Relaxed structures: ScTaC2

Films of ScTaC2 with (11-20) faces were cut to different thicknesses. Each has the bulk's composition, and bare surfaces. Indices refer to the conventional cell of the ordered crystal (R-3m). On the cubic axes of the simpler crystal in which Sc and Ta aren't told apart, (11-20) is of the type {110}. The in-plane lattice was held at the bulk's, and all atoms relaxed.

The (11-20) surface of ScTaC2 (R-3m), 4.8 Å film, relaxed in PBE (GPAW):
12
Lattice="5.6111 -0.0018 0 -1.8204 5.2305 0 0 0 16.2008" pbc="T T F"
C 1.124 1.284 6.508
Sc -0.91 2.615 6.533
C 2.666 3.945 6.508
Ta 2.806 -0.001 6.669
Sc 0 0 8.1
C 3.715 1.293 8.1
Ta 1.895 2.614 8.1
C 0.075 3.936 8.1
Ta 2.806 -0.001 9.532
C 1.124 1.284 9.692
Sc -0.91 2.615 9.668
C 2.666 3.945 9.692

The (11-20) surface of ScTaC2 (R-3m), 6.4 Å film, relaxed in PBE (GPAW):
16
Lattice="5.6111 -0.0018 0 -1.8204 5.2305 0 0 0 17.8012" pbc="T T F"
Sc -0.91 2.615 6.533
C 1.114 1.26 6.556
C 2.677 3.968 6.556
Ta 2.806 -0.001 6.75
Ta 1.895 2.614 7.92
C 3.71 1.3 8.037
C 0.08 3.928 8.037
Sc 0 0 8.063
Sc -0.91 2.615 9.738
C 0.991 1.313 9.764
C 2.8 3.915 9.764
Ta 2.806 -0.001 9.881
Ta 1.895 2.614 11.051
C 3.587 1.353 11.245
C 0.204 3.875 11.245
Sc 0 0 11.268

The (11-20) surface of ScTaC2 (R-3m), 9.6 Å film, relaxed in PBE (GPAW):
24
Lattice="5.6111 -0.0018 0 -1.8204 5.2305 0 0 0 21.0019" pbc="T T F"
C 1.128 1.263 6.537
Sc -0.91 2.615 6.529
C 2.663 3.966 6.537
Ta 2.806 -0.001 6.742
C 3.714 1.296 8.047
Ta 1.895 2.614 7.985
C 0.077 3.933 8.047
Sc 0 0 8.079
C 1.02 1.335 9.725
Sc -0.91 2.615 9.699
C 2.771 3.894 9.725
Ta 2.806 -0.001 9.823
Ta 1.895 2.614 11.179
Sc 0 0 11.303
C 3.681 1.278 11.277
C 0.11 3.95 11.277
Sc -0.91 2.615 12.923
Ta 2.806 -0.001 13.017
C 0.987 1.318 12.955
C 2.803 3.911 12.955
Ta 1.895 2.614 14.26
Sc 0 0 14.473
C 3.573 1.351 14.465
C 0.218 3.878 14.465
